Relaxed structures: SrNiTeO6

One point defect at a time was put into SrNiTeO6: O vacancy; Ar interstitial. The perfect cell has 27 atoms. Its lattice was held, and the atoms relaxed.

SrNiTeO6 (P312), relaxed in r2SCAN+rVV10:
{"group": "P312", "cell": {"a": 4.999, "c": 5.421}, "sites": [["Ni", "1f", "2/3", "1/3", 0.5], ["O", "6l", 0.3813, 0.0086, 0.3031], ["Sr", "1a", 0, 0, 0], ["Te", "1d", "1/3", "2/3", 0.5]]}

A neutral O vacancy in SrNiTeO6 (P312), 27-atom cell, spin-polarized, relaxed in HSE06:
26
Lattice="-2.4949 4.3213 -5.4647 4.9898 0 -5.4647 -2.4949 -4.3213 -5.4647" pbc="T T T"
O 1.563 -2.647 -12.688
O -3.042 -0.036 -12.577
O 1.561 2.735 -12.531
Sr 0.158 -0.228 -10.774
O -1.632 -2.684 -9.475
O 2.961 0.079 -9.459
O -1.867 0.011 -9.227
O 0.792 1.606 -9.212
O -1.532 2.778 -9.179
O 1.016 -1.803 -9.106
Te -0.228 -2.965 -8.355
Te 2.465 1.469 -8.274
Ni -2.594 -1.364 -8.234
Ni 2.648 -1.362 -8.208
Ni 0.01 2.866 -8.162
Te -2.457 1.46 -8.131
O 1.943 -0.02 -7.155
O -0.842 -1.774 -7.085
O -0.864 1.663 -7.1
O 1.542 2.728 -7.148
O -3.083 0.053 -7.034
Sr -2.479 -4.212 -5.463
Sr -0.076 -0.061 -5.53
O -1.674 2.781 -3.863
O 3.145 -0.081 -3.758
O -1.521 -2.641 -3.743

A neutral O vacancy in SrNiTeO6 (P312), 27-atom cell, spin-polarized, relaxed in PBEsol:
26
Lattice="-2.5088 4.3454 -5.4216 5.0176 0 -5.4216 -2.5088 -4.3454 -5.4216" pbc="T T T"
O 1.592 -2.678 -12.57
O -3.051 -0.017 -12.445
O 1.531 2.728 -12.409
Sr 0.152 -0.195 -10.702
O -1.635 -2.697 -9.432
O 2.943 0.056 -9.407
O -1.876 -0.007 -9.189
O 0.792 1.625 -9.151
O 1.036 -1.777 -9.086
O -1.541 2.812 -9.121
Te -0.208 -2.959 -8.294
Ni -2.595 -1.391 -8.175
Te 2.472 1.467 -8.189
Ni 2.654 -1.391 -8.136
Te -2.468 1.459 -8.074
Ni 0.012 2.9 -8.083
O 1.949 -0.044 -7.063
O 1.553 2.75 -7.051
O -0.887 -1.749 -7.035
O -3.088 0.026 -6.964
O -0.872 1.684 -7.009
Sr -0.084 -0.063 -5.479
Sr -2.491 -4.248 -5.423
O -1.656 2.784 -3.843
O -1.538 -2.656 -3.743
O 3.192 -0.08 -3.734

A neutral O vacancy in SrNiTeO6 (P312), 27-atom cell, spin-polarized, relaxed in r2SCAN:
26
Lattice="-2.5058 4.3402 -5.4603 5.0116 0 -5.4603 -2.5058 -4.3402 -5.4603" pbc="T T T"
O 1.575 -2.669 -12.673
O -3.054 -0.028 -12.555
O 1.555 2.734 -12.504
Sr 0.149 -0.216 -10.777
O -1.629 -2.693 -9.485
O 2.958 0.067 -9.456
O -1.876 0.011 -9.237
O 0.795 1.613 -9.211
O -1.545 2.798 -9.176
O 1.027 -1.796 -9.119
Te -0.217 -2.969 -8.352
Te 2.472 1.471 -8.262
Ni -2.599 -1.378 -8.233
Ni 2.656 -1.376 -8.191
Ni 0.01 2.885 -8.151
Te -2.467 1.463 -8.123
O -0.86 -1.771 -7.082
O 1.949 -0.023 -7.13
O -0.87 1.674 -7.079
O 1.554 2.743 -7.13
O -3.087 0.043 -7.02
Sr -2.488 -4.226 -5.46
Sr -0.082 -0.064 -5.52
O -1.673 2.782 -3.871
O 3.171 -0.08 -3.761
O -1.528 -2.654 -3.748

A neutral O vacancy in SrNiTeO6 (P312), 27-atom cell, spin-polarized, relaxed in r2SCAN+rVV10:
26
Lattice="-2.4996 4.3295 -5.4215 4.9992 0 -5.4215 -2.4996 -4.3295 -5.4215" pbc="T T T"
O 1.575 -2.665 -12.587
O -3.036 -0.028 -12.452
O 1.543 2.717 -12.395
Sr 0.14 -0.205 -10.711
O -1.625 -2.678 -9.417
O 2.946 0.055 -9.397
O -1.868 0.015 -9.181
O 0.786 1.607 -9.152
O 1.025 -1.785 -9.066
O -1.546 2.801 -9.107
Te -0.21 -2.958 -8.288
Ni -2.589 -1.375 -8.183
Te 2.465 1.465 -8.211
Ni 2.644 -1.378 -8.125
Te -2.46 1.459 -8.061
Ni 0.011 2.88 -8.09
O 1.942 -0.021 -7.069
O 1.554 2.737 -7.077
O -0.852 -1.768 -7.017
O -3.076 0.031 -6.97
O -0.867 1.671 -7.017
Sr -0.078 -0.063 -5.476
Sr -2.483 -4.205 -5.425
O -1.67 2.768 -3.865
O -1.528 -2.651 -3.721
O 3.163 -0.08 -3.742

A neutral Ar interstitial in SrNiTeO6 (P312), 27-atom cell, relaxed in HSE06:
28
Lattice="-2.4949 4.3213 -5.4647 4.9898 0 -5.4647 -2.4949 -4.3213 -5.4647" pbc="T T T"
O 1.478 2.644 -12.464
O 1.53 -2.698 -12.447
Ar -2.495 -0.363 -10.832
Sr 0.185 -0.008 -10.802
O -1.534 2.504 -9.275
O -1.59 -2.548 -9.226
O 1.017 -1.677 -9.2
O 0.965 1.623 -9.216
O 3.141 -0.078 -9.126
O -1.497 -0.093 -8.668
Te -0.034 -2.924 -8.197
Ni -0.047 2.849 -8.236
Ni 2.495 -1.512 -8.099
Te 2.495 1.431 -8.099
Ni -2.448 -1.473 -7.963
Te -2.461 1.397 -8.002
O 1.55 -2.795 -7.107
O 1.849 -0.078 -7.073
O 1.501 2.741 -7.132
O -0.905 1.773 -6.972
O -0.961 -1.818 -6.924
O -3.037 -0.069 -6.894
Sr 0 -0.045 -5.367
Sr 4.804 -0.008 -5.397
O 3.037 -0.069 -3.84
O -1.55 -2.795 -3.627
O -1.501 2.741 -3.603
O 1.497 -0.093 -2.066

A neutral Ar interstitial in SrNiTeO6 (P312), 27-atom cell, relaxed in PBEsol:
28
Lattice="-2.5088 4.3454 -5.4216 5.0176 0 -5.4216 -2.5088 -4.3454 -5.4216" pbc="T T T"
O 1.544 -2.707 -12.325
O 1.478 2.655 -12.341
Ar -2.509 -0.235 -10.746
Sr 0.178 -0.026 -10.711
O -1.601 -2.546 -9.194
O 1.03 -1.691 -9.152
O 0.965 1.639 -9.168
O -1.537 2.499 -9.24
O 3.163 -0.087 -9.076
O -1.452 -0.106 -8.573
Ni -0.052 2.862 -8.175
Te -0.038 -2.949 -8.137
Ni 2.509 -1.529 -8.036
Te 2.509 1.439 -8.036
Ni -2.456 -1.483 -7.897
Te -2.47 1.397 -7.934
O 1.498 2.767 -7.05
O 1.569 -2.818 -7.03
O 1.855 -0.087 -6.996
O -0.908 1.8 -6.877
O -0.972 -1.846 -6.831
O -3.053 -0.083 -6.811
Sr 4.84 -0.026 -5.361
Sr 0 -0.046 -5.325
O 3.053 -0.083 -3.838
O -1.569 -2.818 -3.62
O -1.498 2.767 -3.599
O 1.452 -0.106 -2.077

A neutral Ar interstitial in SrNiTeO6 (P312), 27-atom cell, relaxed in r2SCAN:
28
Lattice="-2.5058 4.3402 -5.4603 5.0116 0 -5.4603 -2.5058 -4.3402 -5.4603" pbc="T T T"
O 1.537 -2.708 -12.43
O 1.483 2.648 -12.442
Ar -2.506 -0.284 -10.823
Sr 0.184 -0.019 -10.788
O -1.541 2.501 -9.284
O -1.591 -2.549 -9.245
O 1.023 -1.692 -9.204
O 0.969 1.632 -9.216
O 3.157 -0.078 -9.129
O -1.471 -0.094 -8.645
Te -0.038 -2.943 -8.195
Ni -0.052 2.861 -8.228
Ni 2.506 -1.525 -8.093
Te 2.506 1.438 -8.093
Ni -2.454 -1.48 -7.958
Te -2.468 1.398 -7.991
O 1.557 -2.818 -7.092
O 1.855 -0.078 -7.057
O 1.508 2.756 -7.111
O -0.965 -1.84 -6.902
O -3.048 -0.074 -6.876
O -0.915 1.791 -6.941
Sr 0 -0.043 -5.363
Sr 4.827 -0.019 -5.398
O 3.048 -0.074 -3.85
O -1.557 -2.818 -3.633
O -1.508 2.756 -3.615
O 1.471 -0.094 -2.081

A neutral Ar interstitial in SrNiTeO6 (P312), 27-atom cell, relaxed in r2SCAN+rVV10:
28
Lattice="-2.4996 4.3295 -5.4215 4.9992 0 -5.4215 -2.4996 -4.3295 -5.4215" pbc="T T T"
O 1.532 -2.699 -12.333
O 1.474 2.636 -12.343
Ar -2.5 -0.211 -10.746
Sr 0.182 -0.03 -10.71
O -1.586 -2.534 -9.196
O 0.967 1.63 -9.159
O -1.537 2.483 -9.231
O 1.025 -1.694 -9.149
O 3.153 -0.08 -9.068
O -1.447 -0.098 -8.571
Ni -0.056 2.852 -8.172
Te -0.04 -2.939 -8.142
Ni 2.5 -1.526 -8.035
Te 2.5 1.436 -8.035
Ni -2.444 -1.478 -7.899
Te -2.46 1.39 -7.929
O 1.499 2.755 -7.053
O 1.555 -2.817 -7.04
O 1.847 -0.08 -7.003
O -0.914 1.796 -6.875
O -0.963 -1.846 -6.84
O -3.033 -0.079 -6.814
Sr 4.818 -0.03 -5.361
Sr 0 -0.042 -5.325
O 3.033 -0.079 -3.835
O -1.555 -2.817 -3.61
O -1.499 2.755 -3.596
O 1.447 -0.098 -2.078
